Crystal record: HfZr6In (P-6m2)

The starting structure is a calculated one from the Alexandria database (agm003769202).

We optimised the atoms and lattice with plane-wave r2SCAN in VASP, keeping the symmetry. We then ran revTPSS (VASP) on the result. For comparison we relaxed it with PBEsol (Quantum ESPRESSO) and the machine-learned potential PET-MAD-S 1.6.

Computing times, on virtual CPUs of a shared Intel Xeon server
Method | k-points | One run
r2SCAN (VASP) | 7×7×7 | not given
r2SCAN (GPAW) | 7×7×7 | 2.6 min on 8 CPUs
PBEsol (Quantum ESPRESSO) | 7×7×7 | not given
revTPSS (VASP) | 7×7×7 | not given
r2SCAN-L (VASP) | 7×7×7 | not given
HSE12s (VASP) | 6×6×6 | not given
HSE06 (VASP) | 6×6×6 | not given
PET-MAD-S 1.6 | n/a | under 1 s on 1 CPU
One run is the wall time to compute the 8-atom cell from scratch, at fixed geometry with those k-points, plus any analysis of its bands, orbitals and charges, which differs between methods. HSE06 (VASP) takes its exact exchange from every second k-point along each axis.

The density of states is a broadened average over interpolated bands, and can be 20% or more from the value at the Fermi level itself. The k-mesh alone can make changes of about 3% in the density of states, so its trend here is hardly resolved.

Property | Method and value
Formation energy (eV/atom) | r2SCAN gives −0.116, PBEsol gives −0.112, PET-MAD-S 1.6 gives −0.119
Bulk modulus (GPa) | PET-MAD-S 1.6 gives 86
Density of states within 0.4 eV of E_F (states/eV per atom) | r2SCAN gives 0.89, PBEsol gives 0.99, revTPSS gives 1.01

The hybrid HSE06 in the program VASP disagrees on the density of states within 0.4 eV of E_F, giving 0.60 states/eV per atom.

At 0 K, PET-MAD-S 1.6 finds no imaginary vibration in a supercell of 64 atoms.

The crystal is hexagonal (P-6m2). Its primitive cell in extended XYZ format, in Å:
8
Lattice="6.4053 0 0 -3.2027 5.5472 0 0 0 5.1573" pbc="T T T"
Zr 1.58 2.786 0
Zr -1.58 2.786 0
Zr 0 5.523 0
Zr 4.831 0.909 2.579
Zr 1.574 0.909 2.579
Zr 3.203 3.729 2.579
In 0 3.698 2.579
Hf 0 0 0